Trigonal Cu3Pd3C2 from first principles

This crystal was modelled from Ni3C (R-3c) by making a 1 + 1 superlattice of Ni and Cu (0001) planes, then replacing Ni by Pd.

We optimised the atoms and lattice with plane-wave PBEsol in VASP, keeping the symmetry. For comparison we relaxed it with the machine-learned potential PET-OMat-S.

Computing times, on virtual CPUs of a shared Intel Xeon server
Method | k-points | One run
PBEsol (VASP) | 11×11×11 | 2.8 min on 2 CPUs
r2SCAN (VASP) | 11×11×11 | 7.6 min on 4 CPUs
RPA@r2SCAN (VASP) | n/a | 96 min on 16 CPUs
PET-OMat-S | n/a | under 1 s on 1 CPU
One run is the wall time to compute the 8-atom cell from scratch, at fixed geometry with those k-points, plus any analysis of its bands, orbitals and charges, which differs between methods. The RPA's time for a cell covers about twenty starts of its program, on the primitive cell and several k-meshes, which count as one run.

The formation energy's elemental references include diamond-cubic C. The density of states is a broadened average over interpolated bands, and can be 20% or more from the value at the Fermi level itself.

Property | PBEsol | PET-OMat-S
Formation energy (eV/atom) | 0.348 | 0.342
Volume per atom (Å³) | 11.99 | 12.61
Bulk modulus (GPa) | n/a | 104
Density of states at E_F (states/eV per atom) | 0.43 | n/a

It has no band gap in PBEsol.

At 0 K, PET-OMat-S finds no imaginary vibration in a supercell of 64 atoms. In PBEsol it is unstable against its elements. The RPA's numerical error is about 5 meV per atom in a crystal with a clear gap and 15 in one without, or at times three times that, so it doesn't resolve smaller differences. In RPA@r2SCAN (VASP), at the PBEsol geometry and so with some strain energy, this crystal's formation energy from the elements is 0.401 eV/atom.

The crystal is trigonal (R32). Its primitive cell in extended XYZ format, in Å:
8
Lattice="5.0035 0 0 -2.5017 4.3331 0 2.5017 1.4444 4.4232" pbc="T T T"
C 0 2.889 2.199
C 2.502 4.333 0.012
Cu 4.248 1.444 1.106
Cu 1.628 2.957 1.106
Cu -0.873 4.265 1.106
Pd 0.849 4.333 3.317
Pd 3.328 2.902 3.317
Pd 5.83 1.432 3.317